Relaxed structures: HfZr2N3

A uniaxial stress strained HfZr2N3 along [001]. Positive strain is tensile. Indices refer to the conventional cell of the ordered crystal (Cm). On the hexagonal axes of the simpler crystal in which Zr and Hf aren't told apart, [001] is of the type <10-11>. The atoms and the rest of the lattice relaxed, so that the only stress is the imposed one.

HfZr2N3 (Cm), -1.2% uniaxial strain along [001], relaxed in r2SCAN:
{"group": "Cm", "cell": {"a": 12.276, "b": 3.178, "c": 7.659, "beta": 107.91}, "sites": [["Hf", "2a", 0.3058, 0.5, 0.8616], ["Hf", "2a", 0.4724, 0, 0.1944], ["N", "2a", 0.165, 0.5, 0.331], ["N", "2a", 0.1686, 0, 0.8346], ["N", "2a", 0.3335, 0, 0.6703], ["N", "2a", 0.3349, 0.5, 0.1654], ["N", "2a", 0.4989, 0.5, 0.0015], ["N", "2a", 0.499, 0, 0.4971], ["Zr", "2a", 0.0279, 0.5, 0.8055], ["Zr", "2a", 0.1387, 0, 0.5276], ["Zr", "2a", 0.1946, 0, 0.1388], ["Zr", "2a", 0.3607, 0.5, 0.4722]]}

HfZr2N3 (Cm), -1.2% uniaxial strain along [001], relaxed in PBEsol:
{"group": "Cm", "cell": {"a": 12.18, "b": 3.158, "c": 7.605, "beta": 107.86}, "sites": [["Hf", "2a", 0.3057, 0.5, 0.8615], ["Hf", "2a", 0.4723, 0, 0.1944], ["N", "2a", 0.1653, 0.5, 0.3313], ["N", "2a", 0.1683, 0, 0.8343], ["N", "2a", 0.3335, 0, 0.6697], ["N", "2a", 0.3346, 0.5, 0.1657], ["N", "2a", 0.4991, 0, 0.4977], ["N", "2a", 0.4992, 0.5, 0.0012], ["Zr", "2a", 0.028, 0.5, 0.8056], ["Zr", "2a", 0.1386, 0, 0.5275], ["Zr", "2a", 0.1946, 0, 0.1388], ["Zr", "2a", 0.3607, 0.5, 0.4723]]}

HfZr2N3 (Cm), +1.2% uniaxial strain along [001], relaxed in r2SCAN:
{"group": "Cm", "cell": {"a": 12.193, "b": 3.166, "c": 7.845, "beta": 108.44}, "sites": [["Hf", "2a", 0.3057, 0.5, 0.8613], ["Hf", "2a", 0.4723, 0, 0.1941], ["N", "2a", 0.1649, 0.5, 0.331], ["N", "2a", 0.1688, 0, 0.8348], ["N", "2a", 0.3334, 0, 0.6702], ["N", "2a", 0.3351, 0.5, 0.1656], ["N", "2a", 0.4987, 0.5, 0.0013], ["N", "2a", 0.499, 0, 0.497], ["Zr", "2a", 0.028, 0.5, 0.8058], ["Zr", "2a", 0.1386, 0, 0.5273], ["Zr", "2a", 0.1946, 0, 0.1389], ["Zr", "2a", 0.3608, 0.5, 0.4725]]}

HfZr2N3 (Cm), +1.2% uniaxial strain along [001], relaxed in PBEsol:
{"group": "Cm", "cell": {"a": 12.102, "b": 3.145, "c": 7.79, "beta": 108.38}, "sites": [["Hf", "2a", 0.3057, 0.5, 0.8614], ["Hf", "2a", 0.4723, 0, 0.1942], ["N", "2a", 0.1653, 0.5, 0.3313], ["N", "2a", 0.1684, 0, 0.8346], ["N", "2a", 0.3334, 0, 0.6696], ["N", "2a", 0.3348, 0.5, 0.1658], ["N", "2a", 0.499, 0.5, 0.0011], ["N", "2a", 0.4991, 0, 0.4976], ["Zr", "2a", 0.028, 0.5, 0.8058], ["Zr", "2a", 0.1386, 0, 0.5273], ["Zr", "2a", 0.1946, 0, 0.1389], ["Zr", "2a", 0.3608, 0.5, 0.4724]]}

HfZr2N3 (Cm), +2.4% uniaxial strain along [001], relaxed in r2SCAN:
{"group": "Cm", "cell": {"a": 12.158, "b": 3.16, "c": 7.938, "beta": 108.72}, "sites": [["Hf", "2a", 0.3055, 0.5, 0.8609], ["Hf", "2a", 0.4722, 0, 0.1937], ["N", "2a", 0.1649, 0.5, 0.331], ["N", "2a", 0.1689, 0, 0.835], ["N", "2a", 0.3334, 0, 0.6702], ["N", "2a", 0.3352, 0.5, 0.1657], ["N", "2a", 0.4987, 0.5, 0.0012], ["N", "2a", 0.4989, 0, 0.497], ["Zr", "2a", 0.0282, 0.5, 0.8063], ["Zr", "2a", 0.1385, 0, 0.5269], ["Zr", "2a", 0.1947, 0, 0.1392], ["Zr", "2a", 0.3609, 0.5, 0.4728]]}

HfZr2N3 (Cm), +2.4% uniaxial strain along [001], relaxed in PBEsol:
{"group": "Cm", "cell": {"a": 12.07, "b": 3.139, "c": 7.883, "beta": 108.64}, "sites": [["Hf", "2a", 0.3056, 0.5, 0.861], ["Hf", "2a", 0.4722, 0, 0.1939], ["N", "2a", 0.1653, 0.5, 0.3313], ["N", "2a", 0.1685, 0, 0.8347], ["N", "2a", 0.3334, 0, 0.6696], ["N", "2a", 0.3348, 0.5, 0.1659], ["N", "2a", 0.499, 0.5, 0.001], ["N", "2a", 0.499, 0, 0.4976], ["Zr", "2a", 0.0282, 0.5, 0.8061], ["Zr", "2a", 0.1385, 0, 0.527], ["Zr", "2a", 0.1947, 0, 0.1391], ["Zr", "2a", 0.3608, 0.5, 0.4727]]}

HfZr2N3 (Cm), +2.4% uniaxial strain along [001], other dimensions held, relaxed in r2SCAN:
{"group": "Cm", "cell": {"a": 12.253, "b": 3.173, "c": 7.938, "beta": 108.53}, "sites": [["Hf", "2a", 0.3055, 0.5, 0.861], ["Hf", "2a", 0.4722, 0, 0.1937], ["N", "2a", 0.1649, 0.5, 0.331], ["N", "2a", 0.1689, 0, 0.835], ["N", "2a", 0.3334, 0, 0.6703], ["N", "2a", 0.3352, 0.5, 0.1656], ["N", "2a", 0.4986, 0.5, 0.0013], ["N", "2a", 0.4989, 0, 0.497], ["Zr", "2a", 0.0282, 0.5, 0.8062], ["Zr", "2a", 0.1385, 0, 0.5269], ["Zr", "2a", 0.1947, 0, 0.1392], ["Zr", "2a", 0.3609, 0.5, 0.4728]]}

HfZr2N3 (Cm), +2.4% uniaxial strain along [001], other dimensions held, relaxed in PBEsol:
{"group": "Cm", "cell": {"a": 12.167, "b": 3.151, "c": 7.883, "beta": 108.52}, "sites": [["Hf", "2a", 0.3056, 0.5, 0.8611], ["Hf", "2a", 0.4722, 0, 0.1939], ["N", "2a", 0.1652, 0.5, 0.3313], ["N", "2a", 0.1685, 0, 0.8347], ["N", "2a", 0.3334, 0, 0.6696], ["N", "2a", 0.3349, 0.5, 0.1659], ["N", "2a", 0.499, 0.5, 0.0011], ["N", "2a", 0.499, 0, 0.4975], ["Zr", "2a", 0.0281, 0.5, 0.8061], ["Zr", "2a", 0.1385, 0, 0.527], ["Zr", "2a", 0.1947, 0, 0.1391], ["Zr", "2a", 0.3609, 0.5, 0.4727]]}
